Relaxed structures: SiC

The crystal structure of SiC at 10 GPa was changed from zinc blende to wurtzite or NiAs type. The composition was held, and the atoms and the lattice relaxed at 10 GPa within each structure's symmetry.

SiC (P63mc), at 10 GPa, relaxed in PBE (GPAW):
{"group": "P6_3mc", "cell": {"a": 3.053, "c": 5.009}, "sites": [["C", "2b", "1/3", "2/3", 0.8754], ["Si", "2b", "1/3", "2/3", 0.4996]]}

SiC (P63/mmc), at 10 GPa, relaxed in PBE (GPAW):
{"group": "P6_3/mmc", "cell": {"a": 2.839, "c": 4.712}, "sites": [["C", "2c", "1/3", "2/3", 0.25], ["Si", "2a", 0, 0, 0]]}
